Tetragonal Pt2CuAg5 from first principles

This crystal was modelled from PtCu3 (Pm-3m) by replacing 83.3% of the Cu by Ag in an ordered pattern.

Method
The geometry is from r2SCAN (500 eV cutoff) under symmetry constraints. Values from the hybrid HSE06, PBEsol and r2SCAN+D3(BJ)-ATM+SOC follow a separate relaxation.

Computing times, on virtual CPUs of a shared AMD EPYC server
Method | k-points | One run
r2SCAN | 10×10×10 | 97 s on 1 CPU
PBEsol | 10×10×10 | 70 s on 1 CPU
r2SCAN+D3(BJ)-ATM+SOC | 10×10×10 | 69 s on 4 CPUs
HSE12 | 8×8×8 | 57 s on 12 CPUs
HSE06 | 8×8×8 | 52 s on 12 CPUs
One run is the wall time to compute the 8-atom cell from scratch, at fixed geometry with those k-points, plus any analysis of its bands, orbitals and charges, which differs between methods.

HSE06 tends to make a metal's bands too wide and its moments too large, so a GGA is often nearer to measurement. The density of states is a broadened average over interpolated bands, and can be 20% or more from the value at the Fermi level itself.

Structure
The crystal is tetragonal (I4/mmm). Its primitive cell in extended XYZ format, in Å:
8
Lattice="3.9648 0 4.0694 0 3.9648 4.0694 0 -3.9648 4.0694" pbc="T T T"
Ag 0 1.982 2.035
Ag 0 -1.982 2.035
Ag 1.982 0 2.035
Ag 1.982 0 6.104
Ag 1.982 -1.982 4.069
Cu 1.982 1.982 4.069
Pt 0 0 0
Pt 0 0 4.069

Stability
At 0 K, r2SCAN finds no imaginary vibration at the zone centre. Its r2SCAN energy of mixing from PtCu3 and PtAg3 in the Pm-3m structure is +48 meV/atom.

Properties
Property | r2SCAN | HSE06 | PBEsol | r2SCAN+D3(BJ)-ATM+SOC
Formation energy (eV/atom) | 0.006 | −0.014 | 0.032 | 0.030
Volume per atom (Å³) | 15.99 | 16.24 | 15.54 | 15.80
Bulk modulus (GPa) | n/a | n/a | 159 | n/a
Density of states within 0.4 eV of E_F (states/eV per atom) | 0.29 | 0.22 | 0.35 | 0.33
Shear modulus (GPa) | n/a | n/a | 44 | n/a
Debye temperature from elasticity (K) | n/a | n/a | 245 | n/a

It has no band gap in r2SCAN. It has none in HSE12 or HSE06 either.